Crystal record: Tl2Li3I5 (C2/m)

Tl2Li3I5 was modelled from K2Li3I5 (C2/m) by replacing K by Tl.

How was it computed?
Structure relaxed by HSE06 in our DFT code. Relaxed separately: r2SCAN (our DFT code) and the machine-learned potential MACE-MPA-0.

Computing times, on virtual CPUs of a shared AMD EPYC server
Method | k-points | One run
HSE06 (our DFT code) | 4×4×4 | 54 s on 4 CPUs
r2SCAN (our DFT code) | 6×6×6 | 2 min on 2 CPUs
TASK (GPAW) | 6×6×6 | not given
revPBE0 (VASP) | 3×3×3 | not given
MACE-MPA-0 | n/a | under 1 s on 1 CPU
One run is the wall time to compute the 10-atom cell from scratch, at fixed geometry with those k-points, plus any analysis of its bands, orbitals and charges, which differs between methods. Semilocal runs correct the energies, forces and stresses of HSE06 (our DFT code) for a coarse k-mesh, and a single run's time leaves them out.

Spin-orbit coupling is left out of the properties listed below, though the crystal holds I and Tl. The formation energy's elemental references include the I2 molecule. The HSE06 k-mesh is coarse, which can put its gap about 0.05 eV off. A review of the runs doubts the band gap, volume per atom, formation energy, harmonic-mean electron mass, harmonic-mean hole mass and bulk modulus from LDA (SIESTA), as this method may have relaxed the cell to another structure than the given one.

Where are the atoms?
{"space_group": "C2/m (No. 12)", "abc_angstrom": [15.588, 4.563, 11.112], "angles": [90, 117.59, 90], "sites": [["Li", "2a", 0, 0, 0], ["Li", "4i", 0.5646, 0, 0.3071], ["Tl", "4i", 0.1776, 0, 0.7479], ["I", "2d", 0, 0.5, 0.5], ["I", "4i", 0.156, 0, 0.2912], ["I", "4i", 0.3938, 0, 0.0674]]}

Tl has 7 I at 3.57 to 3.66 Å.

What does the calculation predict?
Property | Method and value
Band gap (eV) | HSE06 gives 3.70, r2SCAN gives 3.40
Formation energy (eV/atom) | HSE06 gives −1.159, r2SCAN gives −1.244, MACE-MPA-0 gives −1.114
Volume per atom (Å³) | HSE06 gives 35.02, r2SCAN gives 34.61, MACE-MPA-0 gives 35.78
Bulk modulus (GPa) | MACE-MPA-0 gives 12
Harmonic-mean electron mass (m_e) | r2SCAN gives 0.582
Harmonic-mean hole mass (m_e) | r2SCAN gives 0.67

Local-orbital LDA in the program SIESTA disagrees on the volume per atom, giving 30.39 Å³.

What is known of its stability?
At 0 K, HSE06 finds no imaginary vibration at the zone centre, though MACE-MPA-0 finds it unstable, with imaginary vibration in a supercell of 40 atoms (down to 41i cm⁻¹).